Computed properties of BaMgCu2V2O8 (P-3)

This crystal was modelled from BaMgAg2V2O8 (P-3) by replacing Ag by Cu.

Structure relaxed by HSE06 in our DFT code. Relaxed separately: r2SCAN (our DFT code), the machine-learned potential PET-OMAD-S and r2SCAN+D3(BJ)-ATM (our DFT code).

Computing times, on virtual CPUs of a shared AMD EPYC server
Method | k-points | One run
HSE06 (our DFT code) | 5×5×4 | 68 s on 2 CPUs
r2SCAN (our DFT code) | 5×5×4 | 34 s on 1 CPU
r2SCAN+D3(BJ)-ATM (our DFT code) | 5×5×4 | 24 s on 1 CPU
SCAN+rVV10 (VASP) | 5×5×4 | not given
HSE06+BSE (VASP) | 5×5×4 | not given
PET-OMAD-S | n/a | under 1 s on 1 CPU
PBEsol+DMFT (w2dynamics) | 8×8×4 | not given
One run is the wall time to compute the 14-atom cell from scratch, at fixed geometry with those k-points, plus any analysis of its bands, orbitals and charges, which differs between methods. The time of a method with +BSE in its name includes its semilocal bands and screening, but not the run whose gap it borrows. DMFT's k-points and times are for primitive cells, which can have fewer atoms, and one run covers its bands and all the iterations of its loop.

data_BaMgCu2V2O8
_symmetry_space_group_name_H-M 'P-3'
_symmetry_Int_Tables_number 147
_cell_length_a 5.267
_cell_length_b 5.267
_cell_length_c 7.32
_cell_angle_alpha 90
_cell_angle_beta 90
_cell_angle_gamma 120
loop_
_atom_site_label
_atom_site_fract_x
_atom_site_fract_y
_atom_site_fract_z
O1 0.6667 0.3333 0.028
O2 0.3332 0.2879 0.3234
Mg1 0 0 0.5
V1 0.6667 0.3333 0.2561
Cu1 0.3333 0.6667 0.28
Ba1 0 0 0

At 0 K, HSE06 finds no imaginary vibration at the zone centre.

Property | Method and value
Band gap (eV) | HSE06 gives 3.47, r2SCAN gives 1.95, r2SCAN+D3(BJ)-ATM gives 1.96
Formation energy (eV/atom) | HSE06 gives −2.276, r2SCAN gives −2.400, r2SCAN+D3(BJ)-ATM gives −2.414
Volume per atom (Å³) | HSE06 gives 12.56, r2SCAN gives 12.37, PET-OMAD-S gives 12.19, r2SCAN+D3(BJ)-ATM gives 12.25
Mean static permittivity | r2SCAN+D3(BJ)-ATM gives 11.5
Bulk modulus (GPa) | PET-OMAD-S gives 108
Harmonic-mean hole mass (m_e) | r2SCAN gives 3.28, r2SCAN+D3(BJ)-ATM gives 3.26
Long-wavelength refractive index | r2SCAN+D3(BJ)-ATM gives 2.33
Shear modulus (GPa) | PET-OMAD-S gives 41
Debye temperature from elasticity (K) | PET-OMAD-S gives 412

In HSE06 the gap is nearly direct. Dynamical mean-field theory (PBEsol+DMFT in w2dynamics; U = 5.8 eV and J = 0.64 eV on V d; a static U of 8 eV on O p) describes the paramagnet at 600 K. Such results depend on U and J, and a gap is typically 0.6 eV off. The paramagnet is an insulator, whose states are 3% V d just below the gap and 71% just above. It has a gap of about 1.2 eV and no large unscreened d moment. Excitons were added by the Bethe-Salpeter equation (HSE06+BSE, in VASP), on r2SCAN bands moved rigidly to the gap of HSE06. In tests, such excitons' binding energies lay 10 to 90% above those of published calculations. The ions are held still. In a polar crystal their screening weakens the real binding, at times severalfold if it is well under 1 eV. HSE06's gap is often 1 to 3 eV too narrow in a wide-gap crystal, and about 1 eV in a thin film, which puts the excitons too low by as much, and an index up to 15% too high. In HSE06+BSE, the lowest direct exciton's binding energy is 0.92 eV and the lowest bright exciton's energy is 2.56 eV. The binding energy counts from the smallest direct gap, and that exciton is bright.